Relaxed structures: SnSi3O8

A uniaxial stress strained SnSi3O8 along [010]. Positive strain is tensile. Indices refer to the conventional cell of the ordered crystal (C2). The atoms and the rest of the lattice relaxed, so that the only stress is the imposed one.

SnSi3O8 (C2), -1.5% uniaxial strain along [010], relaxed in PBEsol (VASP):
{"group": "C2", "cell": {"a": 7.22, "b": 7.068, "c": 7.235, "beta": 90.32}, "sites": [["O", "4c", 0.0444, 0.3255, 0.7686], ["O", "4c", 0.0741, 0.6862, 0.6712], ["O", "4c", 0.1647, 0.9489, 0.4253], ["O", "4c", 0.2108, 0.0347, 0.0632], ["Si", "2b", 0, 0.8142, 0.5], ["Si", "4c", 0.1889, 0.5001, 0.7363], ["Sn", "2a", 0, 0.1949, 0]]}

SnSi3O8 (C2), +1.5% uniaxial strain along [010], relaxed in PBEsol (VASP):
{"group": "C2", "cell": {"a": 7.214, "b": 7.283, "c": 7.236, "beta": 90.46}, "sites": [["O", "4c", 0.0447, 0.3342, 0.773], ["O", "4c", 0.0832, 0.6813, 0.6657], ["O", "4c", 0.1596, 0.9397, 0.4182], ["O", "4c", 0.2081, 0.0411, 0.0624], ["Si", "2b", 0, 0.8072, 0.5], ["Si", "4c", 0.1926, 0.5, 0.7379], ["Sn", "2a", 0, 0.2003, 0]]}

SnSi3O8 (C2), +3% uniaxial strain along [010], relaxed in PBEsol (VASP):
{"group": "C2", "cell": {"a": 7.223, "b": 7.391, "c": 7.239, "beta": 90.53}, "sites": [["O", "4c", 0.0453, 0.3389, 0.7755], ["O", "4c", 0.0895, 0.6784, 0.6616], ["O", "4c", 0.1556, 0.9344, 0.4128], ["O", "4c", 0.2069, 0.045, 0.0617], ["Si", "2b", 0, 0.8032, 0.5], ["Si", "4c", 0.1953, 0.5, 0.739], ["Sn", "2a", 0, 0.2034, 0]]}

SnSi3O8 (C2), +3% uniaxial strain along [010], other dimensions held, relaxed in PBEsol (VASP):
{"group": "C2", "cell": {"a": 7.215, "b": 7.391, "c": 7.236, "beta": 90.39}, "sites": [["O", "4c", 0.0449, 0.3387, 0.7755], ["O", "4c", 0.0884, 0.6786, 0.6622], ["O", "4c", 0.1564, 0.9348, 0.4137], ["O", "4c", 0.2071, 0.0447, 0.062], ["Si", "2b", 0, 0.8034, 0.5], ["Si", "4c", 0.1947, 0.5001, 0.7389], ["Sn", "2a", 0, 0.2028, 0]]}
